Relaxed structures: Cd3ZnS2Se2

In Cd3ZnS2Se2, every Zn atom was replaced by Be or Mg. Each began in the structure of Cd3ZnS2Se2, and the atoms and the lattice relaxed within its symmetry.

Cd3ZnS2Se2 (Cmm2), relaxed in PBEsol:
{"group": "Cmm2", "cell": {"a": 8.222, "b": 8.282, "c": 5.835}, "sites": [["Cd", "2b", 0, 0.5, 0.0082], ["Cd", "4c", 0.25, 0.25, 0.4868], ["S", "4d", 0.2376, 0, 0.2381], ["Se", "4e", 0, 0.2369, 0.7632], ["Zn", "2a", 0, 0, 0.0155]]}

Cd3MgS2Se2 (Cmm2), relaxed in PBEsol:
{"group": "Cmm2", "cell": {"a": 8.358, "b": 8.362, "c": 5.91}, "sites": [["Cd", "2b", 0, 0.5, 0.0084], ["Cd", "4c", 0.25, 0.25, 0.4877], ["Mg", "2a", 0, 0, 0.0172], ["S", "4d", 0.2464, 0, 0.2451], ["Se", "4e", 0, 0.244, 0.7544]]}
